Relaxed structures: YNb3Fe8

One point defect at a time was put into YNb3Fe8: Fe vacancy (next to 6 Fe, 3 Nb and 3 Y); N interstitial. The perfect cell has 36 atoms. Its lattice was held, and the atoms relaxed.

A neutral Fe vacancy (next to 6 Fe, 3 Nb and 3 Y) in YNb3Fe8 (P3m1), 36-atom cell, spin-polarized, relaxed in r2SCAN:
{"group": "P31m", "cell": {"a": 8.597, "c": 8.128}, "sites": [["Fe", "1a", 0, 0, 0.446], ["Fe", "2b", "1/3", "2/3", 0.4332], ["Fe", "2b", "1/3", "2/3", 0.934], ["Fe", "3c", 0, 0.1637, 0.6828], ["Fe", "3c", 0, 0.8303, 0.2116], ["Fe", "6d", 0.1634, 0.6612, 0.1867], ["Fe", "6d", 0.1666, 0.495, 0.6787], ["Nb", "3c", 0, 0.3329, 0.3858], ["Nb", "3c", 0, 0.638, 0.8592], ["Nb", "3c", 0, 0.6623, 0.4937], ["Y", "3c", 0, 0.3027, 0.9962]]}

A neutral Fe vacancy (next to 6 Fe, 3 Nb and 3 Y) in YNb3Fe8 (P3m1), 36-atom cell, spin-polarized, relaxed in PBEsol:
{"group": "P31m", "cell": {"a": 8.275, "c": 7.937}, "sites": [["Fe", "1a", 0, 0, 0.447], ["Fe", "2b", "1/3", "2/3", 0.4327], ["Fe", "2b", "1/3", "2/3", 0.9358], ["Fe", "3c", 0, 0.1677, 0.6775], ["Fe", "3c", 0, 0.8198, 0.2323], ["Fe", "6d", 0.1612, 0.6569, 0.1836], ["Fe", "6d", 0.1683, 0.497, 0.6776], ["Nb", "3c", 0, 0.3434, 0.3748], ["Nb", "3c", 0, 0.624, 0.8555], ["Nb", "3c", 0, 0.6698, 0.501], ["Y", "3c", 0, 0.2786, 0.9956]]}

A neutral N interstitial in YNb3Fe8 (P3m1), 36-atom cell, spin-polarized, relaxed in r2SCAN:
37
Lattice="0 0 -8.1283 0 -8.5969 0 -7.4452 4.2985 0" pbc="T T T"
N -4.938 -5.717 -7.658
Fe -1.182 -6.447 -6.578
Fe -0.004 -4.307 -6.577
Fe -6.185 -2.099 -6.578
Fe -3.693 -2.099 -6.578
Fe -1.25 -2.149 -6.577
Fe -2.428 -0.008 -6.578
Fe -3.658 -6.456 -6.452
Fe -4.938 -4.238 -6.452
Fe -6.22 2.14 -6.452
Nb -7.438 -4.274 -4.96
Nb -2.44 -4.274 -4.96
Nb -4.938 -0.006 -4.96
Fe -2.439 -7.16 -4.593
Fe -4.939 -2.83 -4.593
Fe -7.438 1.437 -4.593
Nb -4.939 -5.717 -4.171
Nb -7.421 -1.418 -4.112
Nb -2.457 -1.419 -4.112
Fe -1.191 -7.881 -2.585
Fe -2.428 -5.721 -2.618
Fe -1.242 -3.583 -2.585
Fe -6.19 -3.54 -2.618
Fe -3.687 -3.54 -2.618
Fe -4.939 -1.389 -2.585
Fe -0.004 -1.423 -2.618
Fe -6.198 0.708 -2.618
Fe -3.68 0.708 -2.618
Nb -4.938 -5.717 -1.5
Nb -7.42 -1.419 -1.063
Nb -2.457 -1.418 -1.063
Fe -2.359 -7.206 -0.55
Fe -0.073 -2.908 -0.55
Fe -4.939 -2.738 -0.55
Y -7.31 -4.348 -0.007
Y -2.567 -4.348 -0.007
Y -4.939 0.142 -0.007

A neutral N interstitial in YNb3Fe8 (P3m1), 36-atom cell, spin-polarized, relaxed in PBEsol:
37
Lattice="0 0 -7.9367 0 -8.2749 0 -7.1663 4.1374 0" pbc="T T T"
Y -7.001 -4.205 -7.934
Y -2.508 -4.206 -7.934
Y -4.754 0.177 -7.934
N -4.753 -5.502 -7.441
Fe -1.127 -6.215 -6.41
Fe -0.02 -4.151 -6.409
Fe -1.216 -2.079 -6.409
Fe -5.95 -2.005 -6.409
Fe -3.557 -2.006 -6.41
Fe -2.323 -0.013 -6.409
Fe -3.502 -6.226 -6.281
Fe -4.754 -4.057 -6.281
Fe -6.007 2.049 -6.282
Nb -7.147 -4.119 -4.925
Nb -2.36 -4.121 -4.925
Nb -4.752 0.007 -4.925
Fe -2.287 -6.926 -4.424
Fe -0.049 -2.787 -4.426
Fe -4.753 -2.655 -4.424
Nb -4.753 -5.502 -4.106
Nb -7.142 -1.365 -3.995
Nb -2.364 -1.365 -3.995
Fe -2.337 -5.506 -2.57
Fe -5.96 -3.408 -2.57
Fe -3.548 -3.408 -2.57
Fe -0.005 -1.368 -2.571
Fe -5.965 0.68 -2.571
Fe -3.543 0.68 -2.57
Fe -1.14 -7.589 -2.51
Fe -1.202 -3.452 -2.513
Fe -4.754 -1.33 -2.51
Nb -4.754 -5.503 -1.501
Nb -7.143 -1.365 -1.081
Nb -2.365 -1.366 -1.081
Fe -2.233 -6.959 -0.527
Fe -0.108 -2.821 -0.528
Fe -4.754 -2.591 -0.527
